Relaxed structures: Mo2CuAl5

In Mo2CuAl5, every Mo atom was replaced by Ta or W. Each began in the structure of Mo2CuAl5, and the atoms and the lattice relaxed within its symmetry.

W2CuAl5 (P4/mmm), relaxed in PBE (VASP):
{"group": "P4/mmm", "cell": {"a": 3.786, "c": 8.251}, "sites": [["Al", "1c", 0.5, 0.5, 0], ["Al", "4i", 0, 0.5, 0.2608], ["Cu", "1b", 0, 0, 0.5], ["W", "1a", 0, 0, 0], ["W", "1d", 0.5, 0.5, 0.5]]}

Ta2CuAl5 (P4/mmm), held on the lattice of Mo2CuAl5, relaxed in PBE (VASP):
{"group": "P4/mmm", "cell": {"a": 3.779, "c": 8.285}, "sites": [["Al", "1c", 0.5, 0.5, 0], ["Al", "4i", 0, 0.5, 0.2582], ["Cu", "1b", 0, 0, 0.5], ["Ta", "1a", 0, 0, 0], ["Ta", "1d", 0.5, 0.5, 0.5]]}
